Relaxed structures: PbSi3C3Sn

Shear strain was applied to PbSi3C3Sn between [1-100] and [0001]. The strain is the decrease of the right angle between them, in hundredths of a radian. Indices refer to the conventional cell of the ordered crystal (P3m1). Only the atoms relaxed in the strained cells.

PbSi3C3Sn (P3m1), +1.5% shear strain between [1-100] and [0001], relaxed in rVV10:
{"group": "Cm", "cell": {"a": 5.475, "b": 3.161, "c": 14.459, "beta": 90.86}, "sites": [["C", "2a", 0.0092, 0, 0.9187], ["C", "2a", 0.3349, 0, 0.7449], ["C", "2a", 0.4936, 0.5, 0.5701], ["Pb", "2a", 0.1476, 0.5, 0.3314], ["Si", "2a", 0.1583, 0.5, 0.528], ["Si", "2a", 0.3408, 0, 0.8787], ["Si", "2a", 0.4998, 0.5, 0.7031], ["Sn", "2a", 0.0158, 0, 0.0771]]}

PbSi3C3Sn (P3m1), +3% shear strain between [1-100] and [0001], relaxed in rVV10:
{"group": "Cm", "cell": {"a": 5.475, "b": 3.161, "c": 14.46, "beta": 91.72}, "sites": [["C", "2a", 0.0176, 0, 0.9187], ["C", "2a", 0.3362, 0, 0.7449], ["C", "2a", 0.4876, 0.5, 0.5701], ["Pb", "2a", 0.1305, 0.5, 0.3312], ["Si", "2a", 0.1505, 0.5, 0.528], ["Si", "2a", 0.3476, 0, 0.8787], ["Si", "2a", 0.4994, 0.5, 0.7031], ["Sn", "2a", 0.0306, 0, 0.0772]]}

PbSi3C3Sn (P3m1), +4.5% shear strain between [1-100] and [0001], relaxed in rVV10:
{"group": "Cm", "cell": {"a": 5.476, "b": 3.161, "c": 14.463, "beta": 92.58}, "sites": [["C", "2a", 0.0252, 0, 0.9188], ["C", "2a", 0.3372, 0, 0.7449], ["C", "2a", 0.4819, 0.5, 0.57], ["Pb", "2a", 0.1156, 0.5, 0.3311], ["Si", "2a", 0.1431, 0.5, 0.5279], ["Si", "2a", 0.3536, 0, 0.8788], ["Si", "2a", 0.4988, 0.5, 0.7031], ["Sn", "2a", 0.0445, 0, 0.0774]]}
